Relaxed structures: Sb2Te3

Sheets with different numbers of (0001) layers were taken from layered Sb2Te3, stacked as in the bulk. Each sheet stands free in vacuum, and its atoms and in-plane lattice relaxed.

A sheet of Sb2Te3 (R-3m), 1 layer, relaxed in PBE+D3(BJ) (Quantum ESPRESSO):
5
Lattice="4.2386 0 0 -2.1193 3.6707 0 0 0 20.3512" pbc="T T F"
Te 0 2.447 6.472
Sb 2.119 1.224 8.196
Te 0 0 10.176
Sb 0 2.447 12.155
Te 2.119 1.224 13.879

A sheet of Sb2Te3 (R-3m), 2 layers, relaxed in PBE+D3(BJ) (Quantum ESPRESSO):
10
Lattice="4.2545 0 0 -2.1273 3.6845 0 0 0 30.2906" pbc="T T F"
Te 0 2.456 6.462
Sb 2.127 1.228 8.172
Te 0 0 10.151
Sb 0 2.456 12.114
Te 2.127 1.228 13.848
Te 0 0 16.442
Sb 0 2.456 18.176
Te 2.127 1.228 20.14
Sb 0 0 22.119
Te 0 2.456 23.829

A sheet of Sb2Te3 (R-3m), 3 layers, relaxed in PBE+D3(BJ) (Quantum ESPRESSO):
15
Lattice="4.2589 0 0 -2.1295 3.6883 0 0 0 40.23" pbc="T T F"
Te 0 2.459 6.431
Sb 2.129 1.229 8.138
Te 0 0 10.119
Sb 0 2.459 12.081
Te 2.129 1.229 13.815
Te 0 0 16.414
Sb 0 2.459 18.141
Te 2.129 1.229 20.115
Sb 0 0 22.089
Te 0 2.459 23.816
Te 2.129 1.229 26.415
Sb 0 0 28.149
Te 0 2.459 30.111
Sb 2.129 1.229 32.092
Te 0 0 33.799
